Relaxed structures: HgGeS

Biaxial strain was applied to HgGeS in the (0001) plane. Positive strain is tensile. The atoms and the rest of the lattice relaxed, so that the only stress is the imposed one.

HgGeS (P3m1), relaxed in rVV10 (our DFT code):
{"group": "P3m1", "cell": {"a": 3.561, "c": 7.229}, "sites": [["Ge", "1c", "2/3", "1/3", 0.3822], ["Hg", "1b", "1/3", "2/3", 0.9819], ["S", "1a", 0, 0, 0.57]]}

HgGeS (P3m1), relaxed in optB86b-vdW (VASP):
{"group": "P3m1", "cell": {"a": 3.495, "c": 7.224}, "sites": [["Ge", "1c", "2/3", "1/3", 0.3789], ["Hg", "1b", "1/3", "2/3", 0.9855], ["S", "1a", 0, 0, 0.5698]]}

HgGeS (P3m1), relaxed in BEEF-vdW (VASP):
{"group": "P3m1", "cell": {"a": 3.579, "c": 8.12}, "sites": [["Ge", "1c", "2/3", "1/3", 0.3876], ["Hg", "1b", "1/3", "2/3", 0.9943], ["S", "1a", 0, 0, 0.5521]]}

HgGeS (P3m1), relaxed in LDA (CP2K) (doubtful: it relaxed to a cell whose proportions differ from the given one's by over 8%):
{"group": "P3m1", "cell": {"a": 3.415, "c": 6.558}, "sites": [["Ge", "1c", "2/3", "1/3", 0.3711], ["Hg", "1b", "1/3", "2/3", 0.9848], ["S", "1a", 0, 0, 0.5782]]}

HgGeS (P3m1), -2.4% biaxial strain in the (0001) plane, relaxed in r2SCAN+rVV10 (our DFT code):
{"group": "P3m1", "cell": {"a": 3.356, "c": 7.481}, "sites": [["Ge", "1c", "2/3", "1/3", 0.3842], ["Hg", "1b", "1/3", "2/3", 0.9815], ["S", "1a", 0, 0, 0.5685]]}

HgGeS (P3m1), -2.4% biaxial strain in the (0001) plane, relaxed in rVV10 (our DFT code):
{"group": "P3m1", "cell": {"a": 3.476, "c": 7.44}, "sites": [["Ge", "1c", "2/3", "1/3", 0.3839], ["Hg", "1b", "1/3", "2/3", 0.9801], ["S", "1a", 0, 0, 0.5701]]}

HgGeS (P3m1), -2.4% biaxial strain in the (0001) plane, relaxed in optB86b-vdW (VASP):
{"group": "P3m1", "cell": {"a": 3.411, "c": 7.404}, "sites": [["Ge", "1c", "2/3", "1/3", 0.3805], ["Hg", "1b", "1/3", "2/3", 0.9831], ["S", "1a", 0, 0, 0.5705]]}

HgGeS (P3m1), -2.4% biaxial strain in the (0001) plane, relaxed in BEEF-vdW (VASP):
{"group": "P3m1", "cell": {"a": 3.494, "c": 8.233}, "sites": [["Ge", "1c", "2/3", "1/3", 0.3882], ["Hg", "1b", "1/3", "2/3", 0.992], ["S", "1a", 0, 0, 0.5538]]}

HgGeS (P3m1), -2.4% biaxial strain in the (0001) plane, relaxed in LDA (CP2K):
{"group": "P3m1", "cell": {"a": 3.333, "c": 7.01}, "sites": [["Ge", "1c", "2/3", "1/3", 0.3766], ["Hg", "1b", "1/3", "2/3", 0.9846], ["S", "1a", 0, 0, 0.573]]}

HgGeS (P3m1), -1.2% biaxial strain in the (0001) plane, relaxed in r2SCAN+rVV10 (our DFT code):
{"group": "P3m1", "cell": {"a": 3.397, "c": 7.413}, "sites": [["Ge", "1c", "2/3", "1/3", 0.3834], ["Hg", "1b", "1/3", "2/3", 0.9828], ["S", "1a", 0, 0, 0.5678]]}

HgGeS (P3m1), -1.2% biaxial strain in the (0001) plane, relaxed in rVV10 (our DFT code):
{"group": "P3m1", "cell": {"a": 3.518, "c": 7.341}, "sites": [["Ge", "1c", "2/3", "1/3", 0.3832], ["Hg", "1b", "1/3", "2/3", 0.9808], ["S", "1a", 0, 0, 0.5701]]}

HgGeS (P3m1), -1.2% biaxial strain in the (0001) plane, relaxed in optB86b-vdW (VASP):
{"group": "P3m1", "cell": {"a": 3.453, "c": 7.322}, "sites": [["Ge", "1c", "2/3", "1/3", 0.3798], ["Hg", "1b", "1/3", "2/3", 0.9842], ["S", "1a", 0, 0, 0.5701]]}

HgGeS (P3m1), -1.2% biaxial strain in the (0001) plane, relaxed in BEEF-vdW (VASP):
{"group": "P3m1", "cell": {"a": 3.537, "c": 8.179}, "sites": [["Ge", "1c", "2/3", "1/3", 0.3881], ["Hg", "1b", "1/3", "2/3", 0.993], ["S", "1a", 0, 0, 0.553]]}

HgGeS (P3m1), -1.2% biaxial strain in the (0001) plane, relaxed in LDA (CP2K) (doubtful: it relaxed to a cell whose proportions differ from the given one's by over 8%):
{"group": "P3m1", "cell": {"a": 3.374, "c": 6.704}, "sites": [["Ge", "1c", "2/3", "1/3", 0.3729], ["Hg", "1b", "1/3", "2/3", 0.9842], ["S", "1a", 0, 0, 0.577]]}

HgGeS (P3m1), +1.2% biaxial strain in the (0001) plane, relaxed in r2SCAN+rVV10 (our DFT code):
{"group": "P3m1", "cell": {"a": 3.479, "c": 7.236}, "sites": [["Ge", "1c", "2/3", "1/3", 0.3816], ["Hg", "1b", "1/3", "2/3", 0.9855], ["S", "1a", 0, 0, 0.567]]}

HgGeS (P3m1), +1.2% biaxial strain in the (0001) plane, relaxed in rVV10 (our DFT code):
{"group": "P3m1", "cell": {"a": 3.604, "c": 7.099}, "sites": [["Ge", "1c", "2/3", "1/3", 0.381], ["Hg", "1b", "1/3", "2/3", 0.9829], ["S", "1a", 0, 0, 0.5702]]}

HgGeS (P3m1), +1.2% biaxial strain in the (0001) plane, relaxed in optB86b-vdW (VASP):
{"group": "P3m1", "cell": {"a": 3.537, "c": 7.122}, "sites": [["Ge", "1c", "2/3", "1/3", 0.378], ["Hg", "1b", "1/3", "2/3", 0.9864], ["S", "1a", 0, 0, 0.5697]]}

HgGeS (P3m1), +1.2% biaxial strain in the (0001) plane, relaxed in BEEF-vdW (VASP):
{"group": "P3m1", "cell": {"a": 3.623, "c": 8.047}, "sites": [["Ge", "1c", "2/3", "1/3", 0.3876], ["Hg", "1b", "1/3", "2/3", 0.9948], ["S", "1a", 0, 0, 0.5517]]}

HgGeS (P3m1), +1.2% biaxial strain in the (0001) plane, relaxed in LDA (CP2K) (doubtful: it relaxed to a cell whose proportions differ from the given one's by over 8%):
{"group": "P3m1", "cell": {"a": 3.456, "c": 6.406}, "sites": [["Ge", "1c", "2/3", "1/3", 0.3692], ["Hg", "1b", "1/3", "2/3", 0.9852], ["S", "1a", 0, 0, 0.5796]]}

HgGeS (P3m1), +2.4% biaxial strain in the (0001) plane, relaxed in r2SCAN+rVV10 (our DFT code):
{"group": "P3m1", "cell": {"a": 3.521, "c": 7.124}, "sites": [["Ge", "1c", "2/3", "1/3", 0.3803], ["Hg", "1b", "1/3", "2/3", 0.9871], ["S", "1a", 0, 0, 0.5666]]}

HgGeS (P3m1), +2.4% biaxial strain in the (0001) plane, relaxed in rVV10 (our DFT code):
{"group": "P3m1", "cell": {"a": 3.646, "c": 6.947}, "sites": [["Ge", "1c", "2/3", "1/3", 0.3796], ["Hg", "1b", "1/3", "2/3", 0.9839], ["S", "1a", 0, 0, 0.5706]]}

HgGeS (P3m1), +2.4% biaxial strain in the (0001) plane, relaxed in optB86b-vdW (VASP):
{"group": "P3m1", "cell": {"a": 3.579, "c": 6.978}, "sites": [["Ge", "1c", "2/3", "1/3", 0.3766], ["Hg", "1b", "1/3", "2/3", 0.9874], ["S", "1a", 0, 0, 0.57]]}

HgGeS (P3m1), +2.4% biaxial strain in the (0001) plane, relaxed in BEEF-vdW (VASP):
{"group": "P3m1", "cell": {"a": 3.666, "c": 7.955}, "sites": [["Ge", "1c", "2/3", "1/3", 0.3869], ["Hg", "1b", "1/3", "2/3", 0.9963], ["S", "1a", 0, 0, 0.5509]]}

HgGeS (P3m1), +2.4% biaxial strain in the (0001) plane, relaxed in LDA (CP2K) (doubtful: it relaxed to a cell whose proportions differ from the given one's by over 8%):
{"group": "P3m1", "cell": {"a": 3.497, "c": 6.139}, "sites": [["Ge", "1c", "2/3", "1/3", 0.3654], ["Hg", "1b", "1/3", "2/3", 0.9847], ["S", "1a", 0, 0, 0.584]]}

HgGeS (P3m1), +2.4% biaxial strain in the (0001) plane, other dimensions held, relaxed in r2SCAN+rVV10 (our DFT code):
{"group": "P3m1", "cell": {"a": 3.521, "c": 7.33}, "sites": [["Ge", "1c", "2/3", "1/3", 0.3827], ["Hg", "1b", "1/3", "2/3", 0.9873], ["S", "1a", 0, 0, 0.5641]]}

HgGeS (P3m1), +2.4% biaxial strain in the (0001) plane, other dimensions held, relaxed in rVV10 (our DFT code):
{"group": "P3m1", "cell": {"a": 3.646, "c": 7.229}, "sites": [["Ge", "1c", "2/3", "1/3", 0.3828], ["Hg", "1b", "1/3", "2/3", 0.9845], ["S", "1a", 0, 0, 0.5668]]}

HgGeS (P3m1), +2.4% biaxial strain in the (0001) plane, other dimensions held, relaxed in optB86b-vdW (VASP):
{"group": "P3m1", "cell": {"a": 3.579, "c": 7.228}, "sites": [["Ge", "1c", "2/3", "1/3", 0.3792], ["Hg", "1b", "1/3", "2/3", 0.9887], ["S", "1a", 0, 0, 0.5662]]}

HgGeS (P3m1), +2.4% biaxial strain in the (0001) plane, other dimensions held, relaxed in BEEF-vdW (VASP):
{"group": "P3m1", "cell": {"a": 3.666, "c": 8.12}, "sites": [["Ge", "1c", "2/3", "1/3", 0.3874], ["Hg", "1b", "1/3", "2/3", 0.9983], ["S", "1a", 0, 0, 0.5483]]}

HgGeS (P3m1), +2.4% biaxial strain in the (0001) plane, other dimensions held, relaxed in LDA (CP2K) (doubtful: it relaxed to a cell whose proportions differ from the given one's by over 8%):
{"group": "P3m1", "cell": {"a": 3.497, "c": 6.557}, "sites": [["Ge", "1c", "2/3", "1/3", 0.3715], ["Hg", "1b", "1/3", "2/3", 0.9875], ["S", "1a", 0, 0, 0.5751]]}
